Relaxed structures: Ba2TiPbO6

In Ba2TiPbO6, every Ti atom was replaced by Zr or Hf. Each began in the structure of Ba2TiPbO6, and the atoms and the lattice relaxed within its symmetry.

Ba2TiPbO6 (P4/mmm), unstable to distortion according to a learned potential, relaxed in PBEsol (VASP):
{"group": "P4/mmm", "cell": {"a": 4.149, "c": 8.248}, "sites": [["Ba", "2h", 0.5, 0.5, 0.2365], ["O", "2e", 0, 0.5, 0.5], ["O", "2f", 0, 0.5, 0], ["O", "2g", 0, 0, 0.2318], ["Pb", "1b", 0, 0, 0.5], ["Ti", "1a", 0, 0, 0]]}

Ba2ZrPbO6 (P4/mmm), unstable to distortion according to a learned potential, relaxed in PBEsol (VASP):
{"group": "P4/mmm", "cell": {"a": 4.242, "c": 8.441}, "sites": [["Ba", "2h", 0.5, 0.5, 0.2483], ["O", "2e", 0, 0.5, 0.5], ["O", "2f", 0, 0.5, 0], ["O", "2g", 0, 0, 0.2441], ["Pb", "1b", 0, 0, 0.5], ["Zr", "1a", 0, 0, 0]]}

Ba2ZrPbO6 (P4/mmm), held on the lattice of Ba2TiPbO6, relaxed in PBEsol (VASP):
{"group": "P4/mmm", "cell": {"a": 4.149, "c": 8.248}, "sites": [["Ba", "2h", 0.5, 0.5, 0.2489], ["O", "2e", 0, 0.5, 0.5], ["O", "2f", 0, 0.5, 0], ["O", "2g", 0, 0, 0.2452], ["Pb", "1b", 0, 0, 0.5], ["Zr", "1a", 0, 0, 0]]}
